Hexagonal YAgSn from first principles

YAgSn was built from YAgAl (P-6m2) by replacing Al by Sn.

Our DFT code relaxed the cell in r2SCAN, with our DFT code's soft PAW datasets, plane waves to 500 eV, Gaussian smearing of 0.1 eV. A copy was also relaxed with PBEsol (our DFT code).

Computing times, on virtual CPUs of a shared AMD EPYC server
Method | k-points | One run
r2SCAN (our DFT code) | 9×9×5 | 49 s on 1 CPU
r2SCAN (VASP) | 9×9×5 | not given
PBEsol (our DFT code) | 9×9×5 | 30 s on 1 CPU
rSCAN (VASP) | 9×9×5 | not given
HSE06 (our DFT code) | 7×7×4 | 1.7 min on 4 CPUs
HSEsol+SOC (our DFT code) | 7×7×4 | 4.7 min on 12 CPUs
One run is the wall time to compute the 6-atom cell from scratch, at fixed geometry with those k-points, plus any analysis of its bands, orbitals and charges, which differs between methods.

The plasma energy is the unscreened one, from the bands' slopes on the Fermi surface, which was sampled on a fine grid of its own, and not on the k-mesh. It is not the plasmon's energy, which is shifted by transitions between bands. Among metals that have been measured, Drude fits to optical data mostly come within 10% of such values for simple and noble metals. They are up to about 40% lower for transition metals and their compounds, and lower still for strongly correlated ones. The mean over directions is a root mean square, and can be far from the value in any one direction: here the values in the basal plane and along c differ by a factor of up to 1.6. The product ρλ of resistivity and mean free path follows from the Fermi surface alone, which was sampled on a fine grid of its own, and not on the k-mesh. It assumes one mean free path λ for all electrons, and gives neither ρ nor λ by itself. The smaller it is, the less resistivity a thin film's or wire's surfaces add. As a guide to real films it is rough: among metals that have been measured, fits to resistivity against thickness match it for some, and are larger for most, at times tenfold. The mean over directions is a harmonic one, and can be far from the value in any one direction: here the values in the basal plane and along c differ by a factor of up to 2.0.

data_YAgSn
_symmetry_space_group_name_H-M 'P-6m2'
_symmetry_Int_Tables_number 187
_cell_length_a 4.691
_cell_length_b 4.691
_cell_length_c 7.498
_cell_angle_alpha 90
_cell_angle_beta 90
_cell_angle_gamma 120
loop_
_atom_site_label
_atom_site_fract_x
_atom_site_fract_y
_atom_site_fract_z
Sn1 0.6667 0.3333 0.2798
Y1 0 0 0
Y2 0 0 0.5
Ag1 0.3333 0.6667 0.1953

At 0 K, PBEsol finds no imaginary vibration in a supercell of 108 atoms.

Method | Formation energy (eV/atom) | Volume per atom (Å³) | Drude plasma energy (mean over directions), in eV | Resistivity times mean free path, ρλ (mean over directions), in 10⁻¹⁶ Ω m²
r2SCAN | −0.613 | 23.81 | 1.74 | 75.6
PBEsol | −0.630 | 22.90 | 2.09 | 57.3

It has no band gap in r2SCAN. It has none in HSE06 or HSEsol+SOC either.

A sample of this composition has been made, with a cell that fits P63mc (Sebastian et al., 2006).